Relaxed structures: TiTaCu2Ge4

In TiTaCu2Ge4, every Ta atom was replaced by Mo, Hf or W. Each began in the structure of TiTaCu2Ge4, and the atoms and the lattice relaxed within its symmetry.

TiMoCu2Ge4 (P4mm), relaxed in PBEsol:
{"group": "P4mm", "cell": {"a": 3.628, "c": 8.715}, "sites": [["Cu", "2c", 0, 0.5, 0.7341], ["Ge", "1a", 0, 0, 0.5467], ["Ge", "1b", 0.5, 0.5, 0.9243], ["Ge", "2c", 0, 0.5, 0.2284], ["Mo", "1b", 0.5, 0.5, 0.4558], ["Ti", "1a", 0, 0, 0.0011]]}

TiWCu2Ge4 (P4mm), relaxed in PBEsol:
{"group": "P4mm", "cell": {"a": 3.633, "c": 8.707}, "sites": [["Cu", "2c", 0, 0.5, 0.7338], ["Ge", "1a", 0, 0, 0.5461], ["Ge", "1b", 0.5, 0.5, 0.9241], ["Ge", "2c", 0, 0.5, 0.2288], ["Ti", "1a", 0, 0, 0.0012], ["W", "1b", 0.5, 0.5, 0.4563]]}

TiHfCu2Ge4 (P4mm), held on the lattice of TiTaCu2Ge4, relaxed in r2SCAN:
{"group": "P4mm", "cell": {"a": 3.662, "c": 8.906}, "sites": [["Cu", "2c", 0, 0.5, 0.7376], ["Ge", "1a", 0, 0, 0.5565], ["Ge", "1b", 0.5, 0.5, 0.9192], ["Ge", "2c", 0, 0.5, 0.2218], ["Hf", "1b", 0.5, 0.5, 0.4642], ["Ti", "1a", 0, 0, 0.9944]]}

TiHfCu2Ge4 (P4mm), held on the lattice of TiTaCu2Ge4, relaxed in PBEsol:
{"group": "P4mm", "cell": {"a": 3.652, "c": 8.8}, "sites": [["Cu", "2c", 0, 0.5, 0.7375], ["Ge", "1a", 0, 0, 0.554], ["Ge", "1b", 0.5, 0.5, 0.9216], ["Ge", "2c", 0, 0.5, 0.2218], ["Hf", "1b", 0.5, 0.5, 0.4649], ["Ti", "1a", 0, 0, 0.9938]]}
